Computed properties of Sr4Ca2Pt3Li3 (P1)

This crystal was modelled from Sr2PtZn (R3m) by replacing Zn by Li, then replacing 33.3% of the Sr by Ca in an ordered pattern.

Method
Structure relaxed by r2SCAN in our DFT code. Relaxed separately: the hybrid HSE06 (our DFT code), PBEsol (our DFT code) and the machine-learned potential PET-OMat-S.

Computing times, on virtual CPUs of a shared AMD EPYC server
Method | k-points | One run
r2SCAN (our DFT code) | 5×5×4 | 2.5 min on 2 CPUs
r2SCAN (VASP) | 5×5×4 | not given
PBEsol (our DFT code) | 5×5×4 | 2.6 min on 1 CPU
HSE06 (our DFT code) | 5×5×4 | 2.9 min on 12 CPUs
PET-OMat-S | n/a | under 1 s on 1 CPU
One run is the wall time to compute the 12-atom cell from scratch, at fixed geometry with those k-points, plus any analysis of its bands, orbitals and charges, which differs between methods.

HSE06 tends to make a metal's bands too wide and its moments too large, so a GGA is often nearer to measurement. The density of states is a broadened average over interpolated bands, and can be 20% or more from the value at the Fermi level itself.

Properties
Property | Method and value
Formation energy (eV/atom) | r2SCAN gives −0.528, HSE06 gives −0.525, PBEsol gives −0.451, PET-OMat-S gives −0.511
Volume per atom (Å³) | r2SCAN gives 31.13, HSE06 gives 31.57, PBEsol gives 29.96, PET-OMat-S gives 31.23
Bulk modulus (GPa) | PET-OMat-S gives 20
Density of states within 0.4 eV of E_F (states/eV per atom) | r2SCAN gives 0.54, HSE06 gives 0.48, PBEsol gives 0.56

It has no band gap in r2SCAN. It has none in HSE06 either. r2SCAN-L in the program VASP has no result, as it failed a test of convergence.

Stability
At 0 K, PET-OMat-S finds no imaginary vibration at the zone centre.

Structure
The crystal is triclinic (P1). Its primitive cell in extended XYZ format, in Å:
12
Lattice="0.0179 -7.5283 -0.0459 -6.5286 3.7796 -0.0142 2.1339 -1.3051 -7.607" pbc="T T T"
Li -4.366 2.49 -1.92
Li -2.187 -1.25 -2.003
Li 0.008 -5.023 -2.001
Ca -0.017 -0.006 -0.138
Ca -2.181 -3.778 -3.806
Sr -2.228 -1.356 -7.591
Sr -0.062 -5.063 -7.605
Sr -4.348 0.046 -3.978
Sr 0.048 -7.551 -3.999
Pt -2.153 -6.265 -1.991
Pt -0.028 -2.509 -1.954
Pt -4.354 -2.535 -2.005